Relaxed structures: MgIr8

Films of MgIr8 were cut with (100) or (110) faces. Each has the bulk's composition, and bare surfaces. Indices refer to the conventional cell of the ordered crystal (I4/mmm). On the cubic axes of the simpler crystal in which Mg and Ir aren't told apart, (100) is of the type {110} and (110) is of the type {100}. The in-plane lattice was held at the bulk's, and all atoms relaxed.

MgIr8 (I4/mmm), relaxed in r2SCAN+D3(BJ):
{"group": "I4/mmm", "cell": {"a": 8.153, "c": 3.847}, "sites": [["Ir", "8h", 0.1718, 0.1718, 0.5], ["Ir", "8i", 0, 0.3319, 0], ["Mg", "2a", 0, 0, 0]]}

The (100) surface of MgIr8 (I4/mmm), 8.2 Å film, relaxed in r2SCAN:
18
Lattice="8.1861 0 0 0 3.8614 0 0 0 19.8802" pbc="T T F"
Ir 0 0 6.656
Ir 2.77 0 6.688
Ir 5.416 0 6.688
Ir 1.355 1.931 7.862
Mg 4.093 1.931 7.873
Ir 6.832 1.931 7.862
Ir 0 0 9.244
Ir 2.69 0 9.3
Ir 5.496 0 9.3
Ir 1.403 1.931 10.58
Ir 4.093 1.931 10.636
Ir 6.783 1.931 10.58
Mg 0 0 12.008
Ir 2.738 0 12.019
Ir 5.448 0 12.019
Ir 1.323 1.931 13.192
Ir 4.093 1.931 13.224
Ir 6.863 1.931 13.192

The (100) surface of MgIr8 (I4/mmm), 8.2 Å film, relaxed in PBEsol:
18
Lattice="8.1553 0 0 0 3.847 0 0 0 19.8802" pbc="T T F"
Ir 0 0 6.665
Ir 2.755 0 6.698
Ir 5.401 0 6.698
Ir 1.343 1.923 7.869
Mg 4.078 1.923 7.875
Ir 6.812 1.923 7.869
Ir 0 0 9.258
Ir 2.678 0 9.306
Ir 5.477 0 9.306
Ir 1.4 1.923 10.574
Ir 4.078 1.923 10.622
Ir 6.756 1.923 10.574
Mg 0 0 12.005
Ir 2.735 0 12.011
Ir 5.421 0 12.011
Ir 1.323 1.923 13.182
Ir 4.078 1.923 13.216
Ir 6.832 1.923 13.182

The (100) surface of MgIr8 (I4/mmm), 8.2 Å film, relaxed in r2SCAN+D3(BJ):
18
Lattice="8.1531 0 0 0 3.847 0 0 0 19.8802" pbc="T T F"
Ir 0 0 6.654
Ir 2.761 0 6.686
Ir 5.392 0 6.686
Ir 1.352 1.924 7.864
Mg 4.077 1.924 7.881
Ir 6.802 1.924 7.864
Ir 0 0 9.243
Ir 2.683 0 9.301
Ir 5.471 0 9.301
Ir 1.394 1.924 10.58
Ir 4.077 1.924 10.637
Ir 6.759 1.924 10.58
Mg 0 0 11.999
Ir 2.725 0 12.016
Ir 5.428 0 12.016
Ir 1.316 1.924 13.194
Ir 4.077 1.924 13.226
Ir 6.838 1.924 13.194

The (110) surface of MgIr8 (I4/mmm), 11.5 Å film, relaxed in r2SCAN:
18
Lattice="6.102 0.0001 0 -1.2218 3.663 0 0 0 22.7301" pbc="T T F"
Ir 0 0 6.648
Ir 3.723 1.242 6.65
Ir 1.157 2.421 6.65
Ir 1.891 0.631 8.427
Ir 2.989 3.032 8.427
Mg -0.611 1.832 8.528
Ir 0 0 10.449
Ir 3.656 1.219 10.411
Ir 1.224 2.444 10.411
Ir 1.835 0.612 12.32
Ir -0.611 1.832 12.281
Ir 3.045 3.051 12.32
Mg 0 0 14.202
Ir 3.6 1.201 14.303
Ir 1.28 2.462 14.303
Ir 1.768 0.59 16.08
Ir -0.611 1.832 16.082
Ir 3.112 3.073 16.08

The (110) surface of MgIr8 (I4/mmm), 11.5 Å film, relaxed in PBEsol:
18
Lattice="6.079 0 0 -1.2173 3.6493 0 0 0 22.7301" pbc="T T F"
Ir 0 0 6.653
Ir 3.702 1.235 6.662
Ir 1.16 2.415 6.662
Ir 1.881 0.627 8.444
Ir 2.981 3.022 8.444
Mg -0.609 1.825 8.532
Ir 0 0 10.45
Ir 3.64 1.214 10.413
Ir 1.222 2.435 10.413
Ir 1.83 0.61 12.317
Ir -0.609 1.825 12.28
Ir 3.032 3.039 12.317
Mg 0 0 14.199
Ir 3.589 1.197 14.286
Ir 1.272 2.452 14.286
Ir 1.769 0.59 16.068
Ir -0.609 1.825 16.077
Ir 3.093 3.059 16.068

The (110) surface of MgIr8 (I4/mmm), 11.5 Å film, relaxed in r2SCAN+D3(BJ):
18
Lattice="6.0776 -0.0005 0 -1.2173 3.6494 0 0 0 22.7301" pbc="T T F"
Ir 0 0 6.648
Ir 3.704 1.236 6.654
Ir 1.156 2.413 6.654
Ir 1.877 0.626 8.437
Ir 2.983 3.023 8.437
Mg -0.609 1.825 8.531
Ir 0 0 10.448
Ir 3.641 1.215 10.411
Ir 1.219 2.434 10.411
Ir 1.828 0.61 12.319
Ir -0.609 1.825 12.282
Ir 3.032 3.039 12.319
Mg 0 0 14.199
Ir 3.592 1.198 14.293
Ir 1.268 2.451 14.293
Ir 1.765 0.589 16.076
Ir -0.609 1.825 16.082
Ir 3.095 3.06 16.076
